Relaxed structures: In7AlP8

The amount of Te in In7AlP8 was varied, by putting it in place of one P atom (site 4 of 4) in cells of 32 and 16 atoms. In each cell the atoms and the lattice relaxed.

In7AlP8 (Fmm2), relaxed in r2SCAN+SOC (our DFT code):
{"group": "Fmm2", "cell": {"a": 8.271, "b": 16.547, "c": 11.688}, "sites": [["Al", "4a", 0, 0, 0.4992], ["In", "4a", 0, 0, 0.0003], ["In", "8c", 0, 0.246, 0.5002], ["In", "16e", 0.2499, 0.1227, 0.75], ["P", "8b", 0.25, 0.25, 0.1272], ["P", "8c", 0, 0.1165, 0.3792], ["P", "8c", 0, 0.1268, 0.8764], ["P", "8d", 0.2372, 0, 0.6173]]}

In7AlP8 (Fmm2), relaxed in mBEEF (VASP):
{"group": "Fmm2", "cell": {"a": 8.272, "b": 16.564, "c": 11.69}, "sites": [["Al", "4a", 0, 0, 0.4992], ["In", "4a", 0, 0, 0.9997], ["In", "8c", 0, 0.2456, 0.5004], ["In", "16e", 0.2496, 0.1226, 0.7499], ["P", "8b", 0.25, 0.25, 0.1274], ["P", "8c", 0, 0.1163, 0.3792], ["P", "8c", 0, 0.127, 0.8765], ["P", "8d", 0.2371, 0, 0.6172]]}

In7AlP8 (Fmm2), relaxed in HSE06 (our DFT code):
{"group": "Fmm2", "cell": {"a": 8.266, "b": 16.539, "c": 11.682}, "sites": [["Al", "4a", 0, 0, 0.4992], ["In", "4a", 0, 0, 0.0002], ["In", "8c", 0, 0.246, 0.5002], ["In", "16e", 0.2498, 0.1228, 0.75], ["P", "8b", 0.25, 0.25, 0.1272], ["P", "8c", 0, 0.1167, 0.3791], ["P", "8c", 0, 0.1268, 0.8764], ["P", "8d", 0.2374, 0, 0.6175]]}

In7AlP8 (Fmm2), relaxed in LDA (CP2K):
{"group": "Fmm2", "cell": {"a": 8.182, "b": 16.367, "c": 11.563}, "sites": [["Al", "4a", 0, 0, 0.4993], ["In", "4a", 0, 0, 0.0005], ["In", "8c", 0, 0.246, 0.5], ["In", "16e", 0.25, 0.1228, 0.25], ["P", "8b", 0.25, 0.25, 0.1272], ["P", "8c", 0, 0.1166, 0.3791], ["P", "8c", 0, 0.1268, 0.8764], ["P", "8d", 0.2373, 0, 0.6174]]}

Te substituting for P (site 4 of 4) in In7AlP8 (Fmm2), 6.25% Te, relaxed in r2SCAN (our DFT code):
32
Lattice="8.3609 0 0 0 8.3558 -5.8899 0 8.3678 5.907" pbc="T T T"
In 0 8.365 -5.869
Al 4.18 8.574 -5.734
P 2.178 8.386 -4.464
P 6.182 8.386 -4.464
In 2.092 6.317 -2.93
In 6.269 6.317 -2.93
In 2.075 10.436 -2.92
In 6.286 10.436 -2.92
P 0 2.089 -1.454
P 4.18 6.241 -1.463
P 4.18 10.444 -1.464
P 0 6.425 -1.422
P 0 10.33 -1.413
P 0 14.6 -1.412
In 0 4.231 -0.052
In 4.18 4.139 -0.012
In 4.18 8.335 -0.006
Al 0 8.382 -0.034
In 0 12.456 0.026
In 4.18 12.355 0.204
P 1.97 8.403 1.348
P 6.391 8.403 1.348
P 2.075 4.15 1.453
P 6.286 4.15 1.453
P 2.053 12.535 1.566
P 6.308 12.535 1.566
In 1.874 6.302 2.772
In 6.487 6.302 2.772
In 2.073 10.395 2.982
In 6.288 10.395 2.982
Te 4.18 6.403 4.484
P 4.18 10.35 4.483

Te substituting for P (site 4 of 4) in In7AlP8 (Fmm2), 6.25% Te, relaxed in PBEsol (our DFT code):
32
Lattice="8.3235 0 0 0 8.3162 -5.8625 0 8.3269 5.8777" pbc="T T T"
In 0 8.327 -5.843
Al 4.162 8.536 -5.705
P 2.161 8.343 -4.44
P 6.163 8.343 -4.44
In 2.082 6.285 -2.916
In 6.242 6.285 -2.916
In 2.065 10.386 -2.908
In 6.259 10.386 -2.908
P 4.162 6.21 -1.457
P 4.162 10.392 -1.46
P 0 2.081 -1.447
P 0 6.388 -1.418
P 0 10.284 -1.409
P 0 14.53 -1.403
In 4.162 4.118 -0.013
In 0 4.211 -0.049
Al 0 8.339 -0.033
In 4.162 8.295 -0.007
In 0 12.396 0.024
In 4.162 12.298 0.199
P 1.967 8.364 1.342
P 6.357 8.364 1.342
P 2.067 4.127 1.445
P 6.257 4.127 1.445
P 2.042 12.475 1.556
P 6.282 12.475 1.556
In 1.867 6.271 2.759
In 6.457 6.271 2.759
In 2.064 10.346 2.966
In 6.26 10.346 2.966
Te 4.162 6.37 4.461
P 4.162 10.305 4.453

Te substituting for P (site 4 of 4) in In7AlP8 (Fmm2), 6.25% Te, relaxed in r2SCAN+SOC (our DFT code):
32
Lattice="8.3585 0 0 0 8.3533 -5.8884 0 8.3653 5.9054" pbc="T T T"
In 0 8.363 -5.867
Al 4.179 8.572 -5.732
P 2.177 8.383 -4.462
P 6.181 8.383 -4.462
In 2.091 6.315 -2.929
In 6.268 6.315 -2.929
In 2.074 10.433 -2.92
In 6.284 10.433 -2.92
P 0 2.088 -1.454
P 4.179 6.239 -1.463
P 4.179 10.441 -1.464
P 0 6.423 -1.422
P 0 10.328 -1.413
P 0 14.596 -1.412
In 0 4.229 -0.052
In 4.179 4.138 -0.012
In 4.179 8.332 -0.006
Al 0 8.379 -0.035
In 0 12.452 0.026
In 4.179 12.351 0.204
P 1.969 8.4 1.348
P 6.389 8.4 1.348
P 2.074 4.149 1.453
P 6.284 4.149 1.453
P 2.052 12.531 1.565
P 6.306 12.531 1.565
In 1.873 6.3 2.771
In 6.485 6.3 2.771
In 2.072 10.392 2.981
In 6.286 10.392 2.981
Te 4.179 6.401 4.482
P 4.179 10.348 4.481

Te substituting for P (site 4 of 4) in In7AlP8 (Fmm2), 6.25% Te, relaxed in mBEEF (VASP):
32
Lattice="8.3718 0 0 0 8.3591 -5.8804 0 8.3716 5.8981" pbc="T T T"
Al 4.186 8.58 -5.722
P 2.18 8.393 -4.463
P 6.192 8.393 -4.463
In 2.094 6.322 -2.932
In 6.278 6.322 -2.932
In 2.085 10.434 -2.906
In 6.287 10.434 -2.906
P 0 2.098 -1.47
P 4.186 6.248 -1.466
P 4.186 10.449 -1.45
P 0 6.428 -1.422
P 0 10.328 -1.403
P 0 14.599 -1.41
In 0 4.232 -0.054
In 0 0.018 -0.004
In 4.186 4.152 -0.006
In 4.186 8.338 -0.003
Al 0 8.379 -0.028
In 0 12.455 0.038
In 4.186 12.374 0.2
P 1.971 8.396 1.351
P 6.4 8.396 1.351
P 2.077 4.148 1.455
P 6.295 4.148 1.455
P 2.061 12.542 1.56
P 6.311 12.542 1.56
In 1.884 6.296 2.778
In 6.488 6.296 2.778
In 2.084 10.404 2.967
In 6.288 10.404 2.967
Te 4.186 6.412 4.483
P 4.186 10.358 4.482

Te substituting for P (site 4 of 4) in In7AlP8 (Fmm2), 6.25% Te, relaxed in LDA (CP2K):
32
Lattice="8.2685 0 0 0 8.2613 -5.8235 0 8.2711 5.8374" pbc="T T T"
In 0 8.273 -5.8
Al 4.134 8.476 -5.671
P 2.15 8.288 -4.412
P 6.118 8.288 -4.412
In 2.067 6.244 -2.896
In 6.202 6.244 -2.896
In 2.05 10.317 -2.889
In 6.218 10.317 -2.889
P 4.134 10.322 -1.451
P 0 2.066 -1.437
P 4.134 6.17 -1.448
P 0 6.349 -1.407
P 0 10.212 -1.4
P 0 14.435 -1.392
In 0 4.184 -0.051
In 4.134 4.091 -0.014
In 4.134 8.24 -0.005
Al 0 8.285 -0.034
In 0 12.313 0.022
In 4.134 12.217 0.196
P 1.951 8.309 1.331
P 6.317 8.309 1.331
P 2.053 4.1 1.435
P 6.215 4.1 1.435
P 2.028 12.392 1.545
P 6.241 12.392 1.545
In 1.855 6.23 2.742
In 6.413 6.23 2.742
In 2.051 10.277 2.945
In 6.217 10.277 2.945
Te 4.134 6.326 4.43
P 4.134 10.233 4.424

Te substituting for P (site 4 of 4) in In7AlP8 (Fmm2), 12.5% Te, relaxed in r2SCAN (our DFT code):
16
Lattice="-4.1854 -0.0148 -5.9394 4.1854 -0.0148 -5.9394 -4.1854 -8.554 -0.0205" pbc="T T T"
P -2.073 -4.347 -10.36
In -2.316 -2.125 -9.108
In -2.097 -6.474 -8.901
P -4.185 -6.51 -7.375
P -4.185 -2.187 -7.377
Te 0 -2.009 -7.362
In -4.185 -4.348 -5.961
In -4.185 -0.037 -5.953
Al -4.185 -8.317 -5.84
In 0 -4.508 -5.831
P -6.183 -8.495 -4.552
P -2.188 -8.495 -4.552
P -2.113 -4.332 -4.421
In -1.87 -2.11 -3.169
In -2.089 -6.459 -2.961
P -4.185 -6.469 -1.494

Te substituting for P (site 4 of 4) in In7AlP8 (Fmm2), 12.5% Te, relaxed in PBEsol (our DFT code):
16
Lattice="-4.1666 -0.0151 -5.9094 4.1666 -0.0151 -5.9094 -4.1666 -8.5045 -0.021" pbc="T T T"
P -2.061 -4.322 -10.31
In -2.303 -2.115 -9.058
In -2.088 -6.437 -8.858
P -4.167 -6.468 -7.345
P -4.167 -2.175 -7.337
Te 0 -2 -7.324
In -4.167 -4.325 -5.932
Al -4.167 -8.269 -5.808
In 0 -4.478 -5.803
P -6.164 -8.449 -4.527
P -2.169 -8.449 -4.527
P -2.106 -4.307 -4.401
In -1.864 -2.1 -3.148
In -2.079 -6.422 -2.948
P -4.167 -6.431 -1.49
In 0 -0.021 -0.015

Te substituting for P (site 4 of 4) in In7AlP8 (Fmm2), 12.5% Te, relaxed in r2SCAN+SOC (our DFT code):
16
Lattice="-4.184 -0.0147 -5.9374 4.184 -0.0147 -5.9374 -4.184 -8.5509 -0.0204" pbc="T T T"
P -2.072 -4.345 -10.357
In -2.315 -2.125 -9.105
In -2.096 -6.471 -8.898
P -4.184 -6.507 -7.372
P -4.184 -2.186 -7.374
Te 0 -2.008 -7.36
In -4.184 -4.346 -5.959
In -4.184 -0.037 -5.951
Al -4.184 -8.312 -5.837
In 0 -4.507 -5.829
P -6.182 -8.492 -4.55
P -2.186 -8.492 -4.55
P -2.112 -4.33 -4.42
In -1.869 -2.11 -3.168
In -2.088 -6.457 -2.96
P -4.184 -6.467 -1.493

Te substituting for P (site 4 of 4) in In7AlP8 (Fmm2), 12.5% Te, relaxed in mBEEF (VASP):
16
Lattice="-4.2 -0.0251 -5.9765 4.2 -0.0251 -5.9765 -4.2 -8.5083 -0.0357" pbc="T T T"
P -2.08 -4.333 -10.44
In -2.311 -2.13 -9.144
In -2.097 -6.456 -8.97
P -4.2 -6.493 -7.442
P -4.2 -2.188 -7.437
Te 0 -2.01 -7.414
In -4.2 -4.337 -6.001
In -4.2 -0.05 -5.984
Al -4.2 -8.294 -5.902
In 0 -4.49 -5.862
P -6.197 -8.463 -4.606
P -2.203 -8.463 -4.606
P -2.12 -4.308 -4.463
In -1.889 -2.105 -3.168
In -2.103 -6.431 -2.993
P -4.2 -6.427 -1.514

Te substituting for P (site 4 of 4) in In7AlP8 (Fmm2), 12.5% Te, relaxed in HSE06 (our DFT code):
16
Lattice="-4.1802 -0.0125 -5.9337 4.1802 -0.0125 -5.9337 -4.1802 -8.5433 -0.0173" pbc="T T T"
P -2.07 -4.337 -10.35
In -2.312 -2.12 -9.098
In -2.093 -6.462 -8.892
P -4.18 -6.497 -7.368
P -4.18 -2.181 -7.371
Te 0 -2.006 -7.353
In -4.18 -4.34 -5.953
Al -4.18 -8.306 -5.83
In 0 -4.498 -5.821
P -6.18 -8.486 -4.542
P -2.181 -8.486 -4.542
P -2.11 -4.325 -4.416
In -1.868 -2.107 -3.164
In -2.087 -6.449 -2.958
P -4.18 -6.457 -1.49
In 0 -0.02 -0.015

Te substituting for P (site 4 of 4) in In7AlP8 (Fmm2), 12.5% Te, relaxed in LDA (CP2K):
16
Lattice="-4.144 -0.0195 -5.8745 4.144 -0.0195 -5.8745 -4.144 -8.4316 -0.0274" pbc="T T T"
P -2.049 -4.291 -10.254
In -2.288 -2.103 -9
In -2.077 -6.389 -8.808
P -4.144 -6.421 -7.307
P -4.144 -2.161 -7.297
Te 0 -1.988 -7.286
In -4.144 -4.295 -5.901
In -4.144 -0.04 -5.885
Al -4.144 -8.208 -5.783
In 0 -4.444 -5.771
P -6.127 -8.378 -4.511
P -2.161 -8.378 -4.511
P -2.095 -4.271 -4.38
In -1.856 -2.084 -3.126
In -2.067 -6.37 -2.933
P -4.144 -6.375 -1.487
